Relaxed structures from a DFT study of Se on O's site in TiO2 (I41/amd)

They can include metastable forms and reference structures, such as a clean host or a free molecule. Learned potentials proposed many of the starting structures, and made any amorphous part.

A periodic cell (O95SeTi48, charge +4), relaxed in r2SCAN:
144
Lattice="0 -7.5551 9.58 0 7.5551 9.58 -11.3326 -7.5551 0" pbc="T T T"
O -3.775 -2.845 0.79
Ti -7.519 -4.737 1.194
O -1.838 -1.016 1.524
O -5.669 -4.682 1.611
O -3.778 -0.951 3.123
O -11.323 -8.639 3.196
O -7.558 -4.704 3.196
O -3.785 -4.748 3.19
O -1.777 0.947 3.216
Ti -9.422 -8.496 3.639
Ti -5.676 -4.713 3.61
Ti -1.898 -1.092 3.594
Ti -5.691 -0.953 3.619
Ti -9.417 -4.726 3.651
O -9.5 -6.61 4.018
O -5.704 -6.609 3.998
O -1.928 -2.88 4.006
O -5.656 -2.833 4.014
O -1.904 -0.808 5.445
O -1.901 2.694 5.448
O -9.437 -8.501 5.595
O -9.433 -4.722 5.599
O -5.662 -4.715 5.591
O -1.909 -4.712 5.619
O -5.685 -0.943 5.575
Ti -9.431 -10.397 5.987
Ti -9.437 -6.611 5.987
Ti -5.719 -6.609 5.961
Ti -1.915 -2.877 6.014
Ti -9.431 -2.814 5.983
Ti -5.685 -2.836 5.997
Ti -1.914 0.944 6.192
O -7.575 -6.615 6.392
O -3.816 -6.612 6.388
O -7.564 -2.833 6.4
O -3.772 -2.76 6.399
O -0.019 -2.775 6.395
O -3.794 0.943 6.409
O 0.001 0.937 6.415
O -0.018 4.648 6.389
O -9.466 -10.459 7.976
O -9.44 -6.625 7.996
O -5.702 -6.61 7.952
O -1.923 -6.609 7.993
O -5.674 -2.858 7.989
O -1.883 -2.894 7.977
O -9.468 -2.763 7.977
O -5.678 0.939 7.972
O -1.901 0.94 8.021
O -1.878 4.78 7.979
Ti -11.331 -10.361 8.344
Ti -11.326 -2.911 8.34
Ti -7.563 -10.406 8.394
Ti -11.268 -6.637 8.361
Ti -7.545 -6.62 8.41
Ti -3.86 -6.618 8.401
Ti -7.566 -2.834 8.397
Ti -3.796 -2.831 8.386
Ti -7.557 0.935 8.399
Ti -3.859 0.939 8.422
O -7.588 -8.512 8.799
O -3.771 -8.506 8.785
O -7.603 -4.723 8.796
O -3.77 -4.725 8.791
O -3.763 -0.95 8.796
O -0.026 -0.96 8.768
O -7.537 -0.948 8.791
O -3.761 2.828 8.794
O -0.016 2.827 8.76
O -11.321 -12.412 8.966
O -11.315 -0.785 8.974
O -4.159 -6.62 10.338
O -7.669 -10.407 10.379
O -11.237 -10.298 10.371
O -7.506 -6.615 10.38
O -11.256 -2.933 10.361
O -7.655 -2.827 10.372
O -3.781 -2.83 10.374
O -7.49 0.939 10.363
O -3.835 0.94 10.383
O -0.014 0.938 10.351
Ti -11.177 -12.019 10.845
Ti -7.625 -8.52 10.772
Ti -3.961 -8.542 10.753
Ti -7.624 -4.729 10.769
Ti -3.957 -4.686 10.754
Ti -11.188 -1.21 10.827
Ti -7.521 -0.948 10.773
Ti -3.795 -0.947 10.784
Ti -0.022 -0.879 10.828
Ti -3.793 2.831 10.782
Ti -0.021 2.755 10.826
Se -1.564 -6.602 11.012
O -1.834 -4.642 11.11
O -9.425 -12.443 11.197
O -5.735 -8.649 11.182
O -9.467 -8.436 11.207
O -9.467 -4.786 11.203
O -5.733 -4.59 11.181
O -5.67 -0.992 11.192
O -1.9 -0.935 11.197
O -9.428 -0.804 11.192
O -1.899 2.809 11.194
O -3.777 -4.715 12.705
O -11.318 -12.128 12.784
O -7.567 -8.477 12.78
O -7.566 -4.745 12.778
O -7.561 -0.959 12.774
O -3.787 -0.915 12.771
O -0.021 -0.93 12.778
O -0.02 2.815 12.774
Ti -9.441 -8.493 13.195
Ti -9.443 -4.719 13.194
Ti -5.697 -4.709 13.197
Ti -1.906 -4.57 13.181
Ti -5.676 -0.95 13.19
Ti -1.917 -0.893 13.172
Ti -1.919 2.784 13.172
O -9.416 -10.375 13.588
O -9.443 -6.608 13.595
O -5.632 -6.61 13.565
O -9.422 -2.841 13.583
O -5.657 -2.832 13.594
O -1.935 -2.784 13.589
O -1.906 0.944 13.627
O -9.481 -8.496 15.178
O -9.477 -4.719 15.175
O -5.688 -4.723 15.156
O -5.659 -0.951 15.171
O -1.904 -0.953 15.204
Ti -9.38 -6.605 15.547
Ti -5.664 -6.61 15.544
Ti -5.678 -2.829 15.578
Ti -1.909 -2.783 15.598
Ti -1.987 0.946 15.625
O -0.013 0.946 15.95
O -7.547 -6.615 15.958
O -3.77 -2.912 15.978
O -7.562 -2.836 15.984
O -9.427 -6.601 17.547
O -5.67 -2.818 17.569
Ti -11.315 -6.605 17.782
Ti -3.793 -2.845 17.965
O -7.528 -4.728 18.374

A periodic cell (O47SeTi24, charge +6), relaxed in r2SCAN:
72
Lattice="0 0 9.58 -7.5551 7.5551 0 -9.4438 -1.8888 4.79" pbc="T T T"
Ti -3.853 2.775 1.17
Ti -7.719 6.31 1.209
O -9.506 6.7 1.541
O -5.725 2.826 1.596
O -7.548 6.662 3.087
O -7.619 2.648 3.173
O -3.82 2.861 3.17
O -11.317 6.635 3.165
Ti -5.544 -0.961 3.532
Ti -5.701 2.797 3.536
Ti -9.492 2.976 3.54
Ti -9.407 6.702 3.561
O -7.604 -0.935 3.944
O -5.787 4.684 3.934
O -9.4 4.777 3.924
O -5.597 0.913 4.045
O -1.881 0.998 3.956
O -13.121 4.759 4.049
O -9.581 0.775 4.218
O -9.354 6.687 5.515
O -13.208 2.778 5.572
O -5.697 2.896 5.573
O -9.55 2.99 5.564
Se -7.715 -0.94 5.668
O -5.976 -0.943 5.816
Ti -1.95 1.02 5.902
Ti -5.561 1.143 5.959
Ti -9.647 1.285 6.007
Ti -13.078 4.533 5.975
Ti -5.667 4.764 5.992
Ti -9.422 4.893 5.991
O -7.597 0.904 6.189
O -15.113 4.743 6.205
O -3.783 0.858 6.32
O -11.405 0.87 6.375
O -7.56 4.755 6.391
O -11.316 4.884 6.369
O -9.455 0.987 7.902
O -1.975 0.964 7.903
O -5.721 1.052 7.894
O -13.243 4.588 7.926
O -9.453 4.856 7.957
O -5.689 4.871 7.967
Ti -7.605 1.066 8.324
Ti -15.088 4.583 8.323
Ti -7.563 4.719 8.32
Ti -11.405 1.002 8.367
Ti -3.875 0.955 8.371
Ti -11.336 4.748 8.38
O -7.513 -0.938 8.608
O -7.584 2.888 8.693
O -3.832 2.84 8.758
O -11.285 2.865 8.762
O -11.455 6.627 8.778
O -7.66 6.779 8.977
O -7.605 0.941 10.241
O -3.914 0.929 10.334
O -15.124 4.716 10.252
Ti -7.554 -0.965 10.441
O -11.369 0.968 10.351
O -7.61 4.614 10.367
O -11.402 4.749 10.363
Ti -11.371 6.609 10.723
Ti -7.608 2.731 10.817
Ti -11.361 2.862 10.756
O -9.333 -0.909 11.199
O -13.248 2.848 11.171
O -9.479 2.865 11.171
O -5.839 -0.943 11.288
O -11.347 2.809 12.75
Ti -9.629 -0.924 12.998
Ti -13.229 2.821 13.134

A periodic cell (O95SeTi48, charge +6), relaxed in r2SCAN:
144
Lattice="0 -7.5551 9.58 0 7.5551 9.58 -11.3326 -7.5551 0" pbc="T T T"
O -3.767 -2.836 0.783
Se -9.574 -6.608 0.886
Ti -7.397 -4.526 1.215
O -5.63 -4.794 1.58
O -1.907 -0.886 1.599
O -11.299 -8.523 3.155
O -3.773 -4.708 3.175
O -7.569 -4.619 3.152
O -3.777 -0.946 3.184
Ti -5.637 -4.72 3.613
Ti -5.665 -0.957 3.591
Ti -1.922 -0.944 3.621
Ti -9.414 -8.526 3.66
Ti -9.422 -4.704 3.659
O -9.405 -6.614 3.908
O -5.715 -6.618 3.959
O -5.644 -2.826 3.991
O -1.864 -2.843 3.981
O -1.851 0.938 3.978
O -9.437 -4.716 5.545
O -9.432 -8.51 5.55
O -5.669 -4.724 5.555
O -1.836 -4.737 5.569
O -1.894 -0.955 5.57
O -5.729 -0.942 5.588
O -1.895 2.831 5.57
Ti -9.432 -6.616 5.94
Ti -5.705 -6.619 5.923
Ti -1.876 0.938 5.943
Ti -9.434 -10.44 5.998
Ti -1.901 -2.856 5.969
Ti -9.43 -2.791 5.993
Ti -5.644 -2.828 5.975
Ti -5.584 0.937 5.952
O -11.32 -6.61 6.322
O -7.567 -6.613 6.336
O -3.809 -6.614 6.326
O -3.772 0.937 6.349
O -11.323 -10.356 6.383
O -11.321 -2.867 6.389
O -7.561 -2.865 6.388
O -3.768 -2.837 6.375
O -9.44 -6.608 7.901
O -5.694 -6.612 7.924
O -1.969 -6.627 7.91
O -1.86 0.944 7.926
O -9.453 -10.551 7.974
O -1.87 -2.915 7.967
O -5.66 -2.821 7.962
O -9.45 -2.673 7.973
O -5.598 0.94 7.978
O -1.872 4.796 7.966
Ti -7.538 -10.38 8.333
Ti -11.31 -6.595 8.274
Ti -7.567 -6.607 8.319
Ti -7.536 -2.839 8.334
Ti -0.007 -2.749 8.31
Ti -7.376 0.942 8.332
Ti -0.006 4.667 8.313
Ti -3.869 -6.617 8.385
Ti -3.773 -2.845 8.375
Ti -3.69 0.937 8.394
O -11.298 -8.503 8.705
O -7.586 -8.509 8.742
O -11.298 -4.709 8.714
O -7.587 -4.711 8.744
O -3.816 -8.501 8.777
O -3.81 -4.732 8.777
O -3.722 -0.956 8.769
O -3.725 2.833 8.768
O -7.436 -0.905 8.868
O -0.111 -4.927 9.024
O -0.099 6.776 9.012
O -7.548 -6.611 10.309
O -3.803 -6.617 10.342
O -3.737 0.938 10.34
O 0.001 0.943 10.275
O -7.545 -10.332 10.363
O -7.54 -2.893 10.366
O -3.772 -2.841 10.362
O -0.035 -2.723 10.352
O -0.039 4.607 10.365
O -7.827 0.941 10.64
Ti -3.72 -0.957 10.746
Ti -3.722 2.829 10.744
Ti -3.823 -8.504 10.755
Ti -11.327 -8.401 10.795
Ti -7.541 -8.444 10.75
Ti -11.329 -4.825 10.798
Ti -7.545 -4.778 10.754
Ti -3.827 -4.732 10.754
Ti -0.153 -4.411 10.84
Ti -7.399 -1.145 10.803
Ti -0.142 6.293 10.849
O -9.441 -12.337 10.996
O -9.438 -0.902 11.016
O -9.439 -8.49 11.141
O -9.44 -4.735 11.144
O -5.67 -8.486 11.175
O -1.914 -4.782 11.182
O -5.672 -4.748 11.177
O -5.628 -0.882 11.165
O -1.874 -0.927 11.17
O -1.876 2.801 11.172
O -11.295 -12.266 12.724
O -7.551 -8.499 12.733
O -11.323 -8.443 12.73
O -11.325 -4.786 12.734
O -7.553 -4.725 12.736
O -7.565 -1.058 12.741
O -3.778 -4.731 12.767
O -3.769 -0.976 12.757
Ti -9.419 -8.56 13.098
Ti -9.428 -4.665 13.103
Ti -5.671 -4.723 13.173
Ti -1.929 -4.733 13.2
Ti -5.626 -0.963 13.194
Ti -1.889 -0.964 13.164
Ti -1.897 2.84 13.162
O -9.473 -10.379 13.545
O -9.401 -6.613 13.498
O -9.479 -2.847 13.549
O -5.663 -6.617 13.591
O -5.643 -2.854 13.574
O -1.857 -2.838 13.559
O -1.932 0.937 13.555
O -9.429 -8.505 15.119
O -9.427 -4.725 15.121
O -5.664 -0.956 15.139
O -1.837 -0.945 15.147
O -5.735 -4.739 15.17
Ti -9.42 -6.617 15.317
Ti -2.019 0.937 15.481
Ti -5.645 -2.855 15.557
Ti -1.901 -2.828 15.552
O -11.206 -6.616 16.012
O -7.561 -2.808 15.969
O -3.769 -2.847 15.957
O -7.682 -6.618 16.11
O -5.662 -2.853 17.544
Ti -0.188 0.931 17.794
Ti -3.775 -2.831 17.958
O -9.456 -6.617 18.316
O -7.439 -4.765 18.442

A periodic cell (O47SeTi24, charge +6), relaxed in r2SCAN:
72
Lattice="0 0 9.58 -7.5551 7.5551 0 -9.4438 -1.8888 4.79" pbc="T T T"
Se -1.908 1.026 0.705
Ti -3.998 3.03 1.235
Ti -7.358 6.316 1.298
O -5.732 2.827 1.611
O -9.306 7.065 1.578
O -3.763 2.927 3.147
O -11.256 6.581 3.121
O -7.596 2.691 3.222
O -7.542 6.561 3.191
Ti -5.611 -0.963 3.6
Ti -5.701 2.844 3.641
Ti -9.45 3.067 3.552
Ti -9.402 6.728 3.689
O -9.423 4.799 3.94
O -5.607 0.94 3.971
O -1.881 1.007 3.98
O -13.103 4.711 3.993
O -5.686 4.714 3.993
O -9.36 0.359 4.515
O -5.67 -0.931 5.545
O -9.479 2.94 5.521
O -5.681 2.842 5.581
O -13.158 2.877 5.614
O -9.419 6.66 5.579
Ti -5.676 0.953 5.9
Ti -1.877 0.999 5.987
Ti -5.647 4.72 6.001
Ti -13.129 4.783 5.981
Ti -9.277 1.265 6.107
Ti -9.396 4.835 6.059
O -3.804 0.973 6.32
O -11.274 0.642 6.367
O -7.521 0.963 6.419
O -7.526 4.747 6.427
O -15.05 4.768 6.382
O -11.282 4.802 6.411
O -1.877 0.948 7.857
O -5.689 0.929 7.971
O -9.467 1.027 7.989
O -13.181 4.754 7.976
O -9.401 4.807 7.987
O -5.649 4.758 8.011
Ti -3.884 0.968 8.186
Ti -7.56 0.918 8.415
Ti -15.035 4.696 8.404
Ti -7.507 4.653 8.391
Ti -11.303 4.781 8.373
Ti -11.374 1.037 8.502
O -7.569 -0.956 8.747
O -7.554 2.837 8.795
O -11.31 2.89 8.795
O -11.29 6.689 8.842
O -3.795 2.793 8.854
O -7.53 6.717 9.006
O -7.568 0.91 10.359
O -11.352 0.982 10.381
O -7.562 4.629 10.435
O -15.035 4.706 10.355
O -11.251 4.725 10.401
O -3.625 0.978 10.504
Ti -7.523 -0.996 10.69
Ti -7.633 2.701 10.812
Ti -11.345 2.846 10.812
Ti -11.466 6.477 10.797
O -9.402 -0.947 11.078
O -5.646 -0.865 11.12
O -13.204 2.851 11.214
O -9.459 2.878 11.187
O -7.471 -1.044 12.685
O -11.291 2.702 12.792
Ti -9.309 -1.081 12.958
Ti -13.191 2.832 13.162

A periodic cell (O95SeTi48, charge +5, atomic moments summing to 0.8 μB), relaxed in r2SCAN:
144
Lattice="0 -7.5551 9.58 0 7.5551 9.58 -11.3326 -7.5551 0" pbc="T T T"
O -3.761 -2.834 0.804
Se -9.627 -6.602 1.234
Ti -7.41 -4.539 1.212
O -5.649 -4.79 1.585
O -1.91 -0.855 1.61
O -11.308 -8.514 3.177
O -7.587 -4.652 3.158
O -3.792 -4.695 3.186
O -3.779 -0.963 3.194
Ti -5.655 -4.72 3.632
Ti -5.671 -0.949 3.605
Ti -1.93 -0.931 3.648
Ti -9.426 -8.548 3.711
Ti -9.436 -4.664 3.717
O -9.404 -6.607 4
O -5.71 -6.61 3.992
O -5.684 -2.83 4.002
O -1.863 -2.835 3.997
O -1.868 0.945 4.004
O -9.431 -8.517 5.602
O -9.437 -4.694 5.6
O -5.669 -4.717 5.577
O -1.889 -4.725 5.577
O -1.892 -0.951 5.592
O -5.665 -0.944 5.585
O -1.891 2.841 5.591
Ti -9.438 -10.447 6.018
Ti -9.42 -6.61 5.986
Ti -5.679 -6.61 5.977
Ti -1.906 -2.854 5.982
Ti -9.434 -2.763 6.019
Ti -5.643 -2.819 5.989
Ti -5.588 0.944 5.955
Ti -1.881 0.945 5.983
O -11.328 -10.367 6.4
O -11.317 -6.602 6.354
O -7.555 -6.607 6.376
O -3.804 -6.603 6.379
O -11.328 -2.831 6.414
O -7.557 -2.831 6.41
O -3.77 -2.83 6.396
O -3.756 0.945 6.377
O -9.436 -6.603 7.949
O -1.918 -6.632 7.946
O -9.456 -10.523 8
O -5.68 -6.608 7.966
O -1.87 -2.912 7.986
O -5.662 -2.813 7.982
O -9.449 -2.692 8.002
O -5.63 0.946 7.972
O -1.868 0.958 7.958
O -1.876 4.8 7.986
Ti -7.5 0.949 8.245
Ti -11.321 -6.579 8.292
Ti -0.007 -2.729 8.325
Ti -0.005 4.683 8.334
Ti -7.544 -10.375 8.353
Ti -7.548 -6.607 8.352
Ti -3.801 -6.61 8.395
Ti -7.536 -2.837 8.353
Ti -3.772 -2.835 8.395
Ti -3.75 0.947 8.391
O -11.306 -8.491 8.724
O -11.295 -4.697 8.743
O -7.583 -8.509 8.773
O -3.811 -8.498 8.798
O -7.582 -4.705 8.774
O -3.796 -4.725 8.795
O -3.727 -0.947 8.779
O -3.739 2.841 8.786
O -7.484 -0.884 8.859
O -0.049 -4.94 9.047
O -0.031 6.773 9.022
O -7.551 -6.607 10.346
O -0.002 0.948 10.303
O -7.564 -10.341 10.385
O -3.809 -6.61 10.371
O -7.554 -2.874 10.384
O -3.779 -2.83 10.375
O -0.053 -2.71 10.365
O -3.767 0.944 10.355
O -0.085 4.608 10.39
O -7.897 0.945 10.583
Ti -3.833 -8.501 10.769
Ti -11.33 -8.393 10.826
Ti -7.562 -8.444 10.783
Ti -11.328 -4.823 10.825
Ti -7.563 -4.77 10.781
Ti -3.84 -4.731 10.766
Ti -0.172 -4.398 10.845
Ti -7.413 -1.12 10.792
Ti -3.728 -0.944 10.757
Ti -3.727 2.825 10.76
Ti -0.16 6.294 10.859
O -9.467 -12.307 11.067
O -9.462 -0.924 11.089
O -9.449 -8.474 11.179
O -5.68 -8.496 11.187
O -1.922 -4.778 11.191
O -9.45 -4.733 11.178
O -5.683 -4.725 11.187
O -5.649 -0.869 11.166
O -1.884 -0.91 11.185
O -1.886 2.782 11.191
O -11.307 -12.266 12.742
O -7.579 -1.008 12.744
O -7.561 -8.484 12.759
O -7.562 -4.734 12.759
O -3.783 -4.708 12.777
O -3.788 -0.975 12.762
O -0.003 -0.887 12.757
O -0.002 2.784 12.761
Ti -9.433 -8.477 13.162
Ti -9.436 -4.734 13.164
Ti -5.678 -4.711 13.187
Ti -1.937 -4.724 13.225
Ti -5.651 -0.943 13.21
Ti -1.911 -0.946 13.181
Ti -1.912 2.834 13.182
O -9.47 -10.355 13.588
O -9.429 -6.606 13.58
O -5.65 -6.61 13.58
O -9.463 -2.856 13.588
O -5.682 -2.833 13.583
O -1.857 -2.834 13.574
O -1.938 0.941 13.571
O -9.436 -8.48 15.166
O -9.436 -4.731 15.165
O -5.67 -4.72 15.165
O -5.665 -0.947 15.159
O -1.896 -0.947 15.155
Ti -1.978 0.943 15.531
Ti -9.428 -6.604 15.551
Ti -5.647 -2.845 15.569
Ti -1.909 -2.815 15.57
O -0.013 0.947 15.925
O -7.529 -6.608 15.96
O -7.559 -2.827 15.992
O -3.774 -2.839 15.98
O -9.431 -6.613 17.521
O -5.667 -2.851 17.564
Ti -0.039 0.931 17.784
Ti -3.779 -2.827 17.977
O -7.485 -4.776 18.438

A periodic cell (O47SeTi24, charge +3, atomic moments summing to 0.8 μB), relaxed in r2SCAN:
72
Lattice="0 0 9.58 -7.5551 7.5551 0 -9.4438 -1.8888 4.79" pbc="T T T"
Se -1.392 0.978 1.032
Ti -3.92 2.872 1.176
Ti -7.38 6.327 1.269
O -9.374 6.641 1.509
O -5.702 2.905 1.613
O -3.738 2.849 3.127
O -11.288 6.613 3.123
O -7.547 2.766 3.195
O -7.522 6.528 3.195
Ti -5.643 -0.965 3.594
Ti -5.65 2.83 3.613
Ti -9.438 2.857 3.581
Ti -9.416 6.605 3.609
O -1.855 0.961 3.926
O -5.611 0.936 3.971
O -13.156 4.714 3.993
O -9.431 4.715 3.972
O -5.613 4.707 4.006
O -9.388 0.861 4.158
O -9.428 6.644 5.536
O -5.62 -0.959 5.553
O -13.19 2.839 5.585
O -5.71 2.821 5.581
O -9.367 2.941 5.603
Ti -5.627 0.922 5.937
Ti -1.934 0.986 5.94
Ti -13.137 4.727 5.981
Ti -5.636 4.697 5.994
Ti -9.402 4.832 6.018
Ti -9.273 1.222 6.067
O -11.272 0.921 6.278
O -3.789 0.949 6.338
O -7.524 0.793 6.384
O -11.28 4.734 6.4
O -15.045 4.761 6.398
O -7.522 4.765 6.416
O -1.915 0.972 7.843
O -5.661 0.956 7.939
O -9.424 1.033 7.987
O -13.179 4.739 7.98
O -9.396 4.81 7.982
O -5.647 4.751 7.994
Ti -7.512 0.894 8.397
Ti -11.323 0.995 8.433
Ti -3.805 0.957 8.36
Ti -15.047 4.703 8.41
Ti -7.519 4.663 8.371
Ti -11.298 4.751 8.386
O -7.568 -0.964 8.786
O -7.534 2.825 8.77
O -3.767 2.831 8.785
O -11.3 2.866 8.784
O -11.297 6.636 8.784
O -7.488 6.74 8.972
O -11.345 0.965 10.339
O -7.499 0.903 10.361
O -4.003 0.953 10.368
O -7.556 4.619 10.384
O -15.1 4.699 10.372
O -11.284 4.731 10.38
Ti -7.551 -1.006 10.771
Ti -7.584 2.712 10.803
Ti -11.337 2.875 10.784
Ti -11.441 6.609 10.754
O -5.678 -1.031 11.17
O -9.437 -0.933 11.155
O -13.2 2.832 11.188
O -9.438 2.789 11.202
O -7.538 -0.941 12.752
O -11.303 2.783 12.774
Ti -9.438 -0.929 13.043
Ti -13.197 2.833 13.175

A periodic cell (O47SeTi24, charge +6), relaxed in HSE06:
72
Lattice="0 0 9.58 -7.5551 7.5551 0 -9.4438 -1.8888 4.79" pbc="T T T"
Ti -3.837 2.746 1.189
Ti -7.688 6.214 1.286
O -5.716 2.737 1.638
O -9.444 6.705 1.588
O -7.54 6.562 3.149
O -7.605 2.654 3.185
O -3.819 2.821 3.184
O -11.297 6.633 3.194
Ti -5.562 -0.983 3.538
Ti -5.668 2.742 3.565
Ti -9.477 3.031 3.554
Ti -9.415 6.734 3.587
O -9.403 4.774 3.932
O -1.831 0.998 4
O -5.738 4.648 4.009
O -5.619 0.892 4.097
O -13.11 4.754 4.089
O -9.511 0.589 4.349
O -9.494 2.978 5.537
O -9.437 6.661 5.532
O -13.236 2.77 5.589
O -5.669 2.902 5.625
O -6.044 -0.961 5.774
Ti -1.942 1.013 5.966
Ti -5.562 1.146 6.012
Ti -9.642 1.295 6.04
Ti -13.072 4.507 5.997
Ti -5.646 4.77 6.043
Ti -9.424 4.886 6.017
Se -7.684 -0.963 6.298
O -7.6 0.926 6.316
O -15.112 4.678 6.332
O -11.402 0.934 6.415
O -3.803 0.864 6.369
O -11.309 4.808 6.403
O -7.543 4.819 6.436
O -1.972 0.899 7.942
O -9.469 1.024 7.929
O -5.705 1.046 7.939
O -7.541 -0.96 7.996
O -13.218 4.579 7.954
O -9.436 4.812 7.961
O -5.679 4.815 7.98
Ti -3.848 0.922 8.406
Ti -11.395 0.996 8.405
Ti -7.589 1.127 8.369
Ti -15.058 4.5 8.388
Ti -11.333 4.731 8.416
Ti -7.559 4.747 8.352
O -11.302 2.848 8.821
O -3.811 2.833 8.792
O -7.57 2.878 8.762
O -11.431 6.6 8.815
O -7.583 6.696 9.038
O -7.576 0.777 10.214
O -15.101 4.843 10.232
O -3.818 0.924 10.345
O -11.444 0.959 10.372
O -7.626 4.534 10.424
O -11.291 4.728 10.38
Ti -11.344 2.842 10.779
Ti -11.317 6.584 10.76
Ti -7.602 2.642 10.862
Ti -7.553 -0.986 10.995
O -9.483 -0.916 11.206
O -9.463 2.758 11.199
O -13.239 2.915 11.216
O -5.654 -0.953 11.253
O -7.567 -1.018 12.789
O -11.328 2.791 12.775
Ti -9.591 -1.009 13.054
Ti -13.2 2.795 13.166

A periodic cell (O47SeTi24, charge +5, net moment 1 μB), relaxed in HSE06:
72
Lattice="0 0 9.58 -7.5551 7.5551 0 -9.4438 -1.8888 4.79" pbc="T T T"
Ti -3.845 2.757 1.178
Ti -7.699 6.258 1.234
O -5.711 2.819 1.626
O -9.453 6.705 1.572
O -11.317 6.619 3.146
O -7.532 6.606 3.115
O -7.599 2.703 3.19
O -3.81 2.82 3.17
Ti -5.632 -0.963 3.457
Ti -9.478 3.011 3.548
Ti -5.678 2.811 3.562
Ti -9.451 6.716 3.567
O -9.401 4.772 3.931
O -1.868 0.984 3.984
O -5.719 4.686 4.004
O -5.622 0.887 4.061
O -13.149 4.763 4.064
O -9.511 0.676 4.298
O -9.423 6.661 5.522
O -13.21 2.78 5.575
O -5.669 2.87 5.589
O -9.546 2.984 5.551
O -6.034 -0.955 5.75
Se -7.735 -0.954 5.998
Ti -1.921 1.008 5.961
Ti -5.554 1.123 5.981
Ti -9.642 1.3 6.034
Ti -13.084 4.517 5.981
Ti -5.661 4.747 6.019
Ti -9.422 4.89 6.015
O -7.601 0.892 6.265
O -15.121 4.727 6.282
O -11.395 0.926 6.4
O -3.796 0.869 6.355
O -7.561 4.716 6.415
O -11.327 4.824 6.387
O -1.932 0.948 7.913
O -9.437 0.97 7.916
O -5.714 0.987 7.91
O -13.246 4.627 7.932
O -9.443 4.799 7.95
O -5.692 4.79 7.981
Ti -7.559 4.617 8.337
Ti -7.571 0.941 8.426
Ti -3.81 0.937 8.378
Ti -11.393 0.975 8.392
Ti -15.098 4.641 8.434
Ti -11.346 4.731 8.396
O -7.517 -0.969 8.772
O -11.305 2.844 8.788
O -7.562 2.82 8.758
O -3.825 2.833 8.777
O -11.386 6.61 8.785
O -7.593 6.765 9.019
O -7.583 0.907 10.326
O -3.83 0.935 10.327
O -15.135 4.709 10.337
O -11.414 0.96 10.352
O -7.65 4.579 10.374
O -11.318 4.727 10.352
Ti -7.55 -0.988 10.749
Ti -11.324 6.593 10.726
Ti -7.596 2.695 10.845
Ti -11.348 2.843 10.768
O -5.663 -0.958 11.172
O -9.46 -0.921 11.155
O -9.473 2.808 11.204
O -13.238 2.867 11.208
O -7.553 -0.976 12.693
O -11.337 2.81 12.764
Ti -9.487 -0.967 13.011
Ti -13.219 2.811 13.144

A periodic cell (O47SeTi24, charge +4), relaxed in HSE06:
72
Lattice="0 0 9.58 -7.5551 7.5551 0 -9.4438 -1.8888 4.79" pbc="T T T"
Ti -3.895 2.85 1.192
Ti -7.745 6.338 1.305
O -5.723 2.809 1.633
O -9.474 6.705 1.593
O -11.336 6.609 3.14
O -7.611 2.738 3.186
O -3.822 2.816 3.187
O -7.557 6.513 3.176
Ti -5.647 -0.961 3.552
Ti -5.718 2.795 3.607
Ti -9.485 2.946 3.577
Ti -9.5 6.668 3.609
O -5.696 0.914 4.007
O -1.878 0.968 3.98
O -13.202 4.728 3.998
O -9.457 4.727 3.986
O -5.689 4.681 4.019
O -9.489 0.71 4.239
O -9.503 6.636 5.542
Se -8.11 -0.979 5.644
O -5.507 -0.959 5.557
O -5.775 2.798 5.594
O -13.329 2.854 5.585
O -9.386 2.911 5.589
Ti -1.912 1.001 5.931
Ti -5.522 0.923 5.964
Ti -13.035 4.697 5.968
Ti -5.652 4.65 5.998
Ti -9.387 4.836 6.031
Ti -9.666 1.224 6.063
O -7.596 0.558 6.363
O -11.417 1 6.396
O -3.771 1.005 6.375
O -11.279 4.663 6.406
O -7.55 4.789 6.435
O -15.114 5.048 6.359
O -1.929 0.936 7.918
O -9.462 1.022 7.947
O -5.723 0.991 7.907
O -13.246 4.667 7.916
O -5.694 4.747 7.979
O -9.438 4.805 7.981
Ti -11.418 0.995 8.411
Ti -3.823 0.984 8.401
Ti -11.343 4.732 8.417
Ti -7.546 4.681 8.385
Ti -7.588 0.928 8.454
Ti -15.091 4.677 8.475
O -7.576 -0.962 8.751
O -7.578 2.846 8.783
O -11.35 2.854 8.814
O -3.822 2.853 8.807
O -11.391 6.63 8.775
O -7.569 6.747 8.988
O -7.591 0.92 10.331
O -11.365 0.965 10.347
O -3.808 0.968 10.333
O -15.08 4.693 10.339
O -7.564 4.639 10.401
O -11.329 4.733 10.357
Ti -7.483 -0.996 10.734
Ti -11.377 6.637 10.718
Ti -7.603 2.74 10.821
Ti -11.361 2.858 10.792
O -9.479 -0.95 11.105
O -5.641 -0.917 11.128
O -13.24 2.82 11.207
O -9.474 2.837 11.215
O -7.533 -0.993 12.576
O -11.344 2.787 12.782
Ti -9.513 -0.977 12.939
Ti -13.249 2.846 13.179
